Relaxed structures: Al2PSb

In Al2PSb, a fraction x of the Sb atoms was replaced by As. Every composition used one cell of 12 atoms with 3 of these sites, and the atoms and the lattice relaxed.

Al2PSb (C2), relaxed in PBE (VASP):
{"group": "C2", "cell": {"a": 5.855, "b": 5.849, "c": 5.883, "beta": 90.04}, "sites": [["Al", "4c", 0.25, 0.2499, 0.2785], ["P", "2b", 0, 0, 0.5], ["Sb", "2a", 0, 0.5001, 0]]}

Al2PAs (C2), relaxed in PBE (VASP):
{"group": "C2", "cell": {"a": 5.618, "b": 5.613, "c": 5.62, "beta": 90.03}, "sites": [["Al", "4c", 0.25, 0.2499, 0.2591], ["As", "2a", 0, 0.5001, 0], ["P", "2b", 0, 0, 0.5]]}
